Relaxed structures: YScAu2Ge2

In YScAu2Ge2, every Sc atom was replaced by Ti, Zr or Hf. Each began in the structure of YScAu2Ge2, and the atoms and the lattice relaxed within its symmetry.

YScAu2Ge2 (P3m1), relaxed in PBEsol (our DFT code):
{"group": "P3m1", "cell": {"a": 4.36, "c": 7.008}, "sites": [["Au", "1b", "1/3", "2/3", 0.3093], ["Au", "1c", "2/3", "1/3", 0.7757], ["Ge", "1b", "1/3", "2/3", 0.698], ["Ge", "1c", "2/3", "1/3", 0.2147], ["Sc", "1a", 0, 0, 0.4991], ["Y", "1a", 0, 0, 0.9999]]}

YScAu2Ge2 (P3m1), relaxed in AM05 (VASP):
{"group": "P3m1", "cell": {"a": 4.363, "c": 6.987}, "sites": [["Au", "1b", "1/3", "2/3", 0.3087], ["Au", "1c", "2/3", "1/3", 0.7753], ["Ge", "1b", "1/3", "2/3", 0.6987], ["Ge", "1c", "2/3", "1/3", 0.2153], ["Sc", "1a", 0, 0, 0.4989], ["Y", "1a", 0, 0, 0.9997]]}

YTiAu2Ge2 (P3m1), spin-polarized, unstable to distortion according to a learned potential, relaxed in AM05 (VASP) (doubtful):
{"group": "P3m1", "cell": {"a": 4.344, "c": 6.734}, "sites": [["Au", "1b", "1/3", "2/3", 0.3202], ["Au", "1c", "2/3", "1/3", 0.7197], ["Ge", "1b", "1/3", "2/3", 0.7228], ["Ge", "1c", "2/3", "1/3", 0.2374], ["Ti", "1a", 0, 0, 0.496], ["Y", "1a", 0, 0, 0.0006]]}

YTiAu2Ge2 (P3m1), spin-polarized, unstable to distortion according to a learned potential, relaxed in r2SCAN (VASP):
{"group": "P3m1", "cell": {"a": 4.357, "c": 6.949}, "sites": [["Au", "1b", "1/3", "2/3", 0.3107], ["Au", "1c", "2/3", "1/3", 0.7642], ["Ge", "1b", "1/3", "2/3", 0.6938], ["Ge", "1c", "2/3", "1/3", 0.2234], ["Ti", "1a", 0, 0, 0.5035], ["Y", "1a", 0, 0, 0.0011]]}

YZrAu2Ge2 (P3m1), unstable to distortion according to a learned potential, relaxed in AM05 (VASP):
{"group": "P3m1", "cell": {"a": 4.398, "c": 6.86}, "sites": [["Au", "1b", "1/3", "2/3", 0.3071], ["Au", "1c", "2/3", "1/3", 0.7598], ["Ge", "1b", "1/3", "2/3", 0.7164], ["Ge", "1c", "2/3", "1/3", 0.2241], ["Y", "1a", 0, 0, 0.9962], ["Zr", "1a", 0, 0, 0.4932]]}

YZrAu2Ge2 (P3m1), unstable to distortion according to a learned potential, relaxed in r2SCAN (VASP) (doubtful: it relaxed to a cell whose proportions differ from the given one's by over 8%):
{"group": "P3m1", "cell": {"a": 4.278, "c": 7.651}, "sites": [["Au", "1b", "1/3", "2/3", 0.2962], ["Au", "1c", "2/3", "1/3", 0.7137], ["Ge", "1b", "1/3", "2/3", 0.7567], ["Ge", "1c", "2/3", "1/3", 0.2314], ["Y", "1a", 0, 0, 0.0004], ["Zr", "1a", 0, 0, 0.4983]]}

YHfAu2Ge2 (P-3m1), relaxed in AM05 (VASP) (doubtful: the cells may differ in a second way, such as a distortion that only some of them made, so their differences needn't come from the stated change):
{"group": "P-3m1", "cell": {"a": 4.357, "c": 6.985}, "sites": [["Au", "2d", "1/3", "2/3", 0.802], ["Ge", "2d", "1/3", "2/3", 0.2584], ["Hf", "1a", 0, 0, 0], ["Y", "1b", 0, 0, 0.5]]}

YHfAu2Ge2 (P-3m1), relaxed in r2SCAN (VASP) (doubtful: it relaxed to a cell whose proportions differ from the given one's by over 8%):
{"group": "P-3m1", "cell": {"a": 4.255, "c": 7.647}, "sites": [["Au", "2d", "1/3", "2/3", 0.8006], ["Ge", "2d", "1/3", "2/3", 0.2679], ["Hf", "1a", 0, 0, 0], ["Y", "1b", 0, 0, 0.5]]}

YTiAu2Ge2 (P3m1), held on the lattice of YScAu2Ge2, spin-polarized, relaxed in PBEsol (our DFT code):
{"group": "P3m1", "cell": {"a": 4.36, "c": 7.008}, "sites": [["Au", "1b", "1/3", "2/3", 0.3146], ["Au", "1c", "2/3", "1/3", 0.7545], ["Ge", "1b", "1/3", "2/3", 0.6963], ["Ge", "1c", "2/3", "1/3", 0.2281], ["Ti", "1a", 0, 0, 0.5018], ["Y", "1a", 0, 0, 0.0014]]}

YTiAu2Ge2 (P3m1), held on the lattice of YScAu2Ge2, spin-polarized, relaxed in AM05 (VASP) (doubtful):
{"group": "P3m1", "cell": {"a": 4.363, "c": 6.987}, "sites": [["Au", "1b", "1/3", "2/3", 0.324], ["Au", "1c", "2/3", "1/3", 0.7204], ["Ge", "1b", "1/3", "2/3", 0.7181], ["Ge", "1c", "2/3", "1/3", 0.2374], ["Ti", "1a", 0, 0, 0.4957], ["Y", "1a", 0, 0, 0.0011]]}

YTiAu2Ge2 (P3m1), held on the lattice of YScAu2Ge2, spin-polarized, relaxed in r2SCAN (VASP):
{"group": "P3m1", "cell": {"a": 4.374, "c": 7.158}, "sites": [["Au", "1b", "1/3", "2/3", 0.3124], ["Au", "1c", "2/3", "1/3", 0.7638], ["Ge", "1b", "1/3", "2/3", 0.6903], ["Ge", "1c", "2/3", "1/3", 0.2246], ["Ti", "1a", 0, 0, 0.5039], ["Y", "1a", 0, 0, 0.0016]]}
